Relaxed structures: In2Al5As7

One point defect at a time was put into In2Al5As7: As vacancy (site 2 of 4); Al-on-As antisite (site 4 of 4). The perfect cell has 28 atoms. Its lattice was held, and the atoms relaxed.

A neutral As vacancy (site 2 of 4) in In2Al5As7 (I-4m2), 28-atom cell, spin-polarized, relaxed in PBEsol (VASP):
27
Lattice="-4.0991 4.0991 0 -4.0991 -4.0991 0 2.0496 2.0496 20.258" pbc="T T T"
Al -8.082 0.007 0.145
Al -3.982 -0.009 0.145
As -1.915 -0.308 1.582
As -6.014 0.307 1.581
In -1.574 2.049 2.527
In -5.384 2.047 3.812
As -3.957 -2.052 4.467
Al -4.365 0 5.736
Al -0.265 -0.005 5.736
As -6.396 -0.043 7.173
As -2.298 0.038 7.173
Al -2.241 -2.052 8.571
Al -2.203 2.047 8.639
As -4.271 2.049 10.015
As -0.142 2.046 10.039
Al -4.206 0.005 11.448
Al -0.106 -0.01 11.455
As -2.145 0.002 12.874
As -2.136 4.094 12.874
Al -2.094 -2.051 14.296
Al -2.091 2.048 14.302
As -0.025 2.025 15.703
As -4.127 2.074 15.7
In -4.043 0.002 17.301
In -4.038 4.099 17.391
As -2.02 -0.001 18.985
As -1.93 4.098 18.998

A neutral Al-on-As antisite (site 4 of 4) in In2Al5As7 (I-4m2), 28-atom cell, spin-polarized, relaxed in PBEsol (VASP):
{"group": "C222", "cell": {"a": 5.797, "b": 40.516, "c": 5.797}, "sites": [["Al", "2d", 0, 0, 0.5], ["Al", "4k", 0.25, 0.25, 0.7489], ["Al", "8l", 0.2422, 0.4638, 0.2419], ["Al", "8l", 0.2471, 0.1045, 0.7468], ["As", "2b", 0, 0.5, 0], ["As", "4g", 0, 0.0704, 0], ["As", "4g", 0, 0.2168, 0], ["As", "4g", 0, 0.3628, 0], ["As", "4h", 0, 0.1385, 0.5], ["As", "4h", 0, 0.2835, 0.5], ["As", "4h", 0, 0.4296, 0.5], ["In", "8l", 0.2483, 0.3227, 0.2477]]}
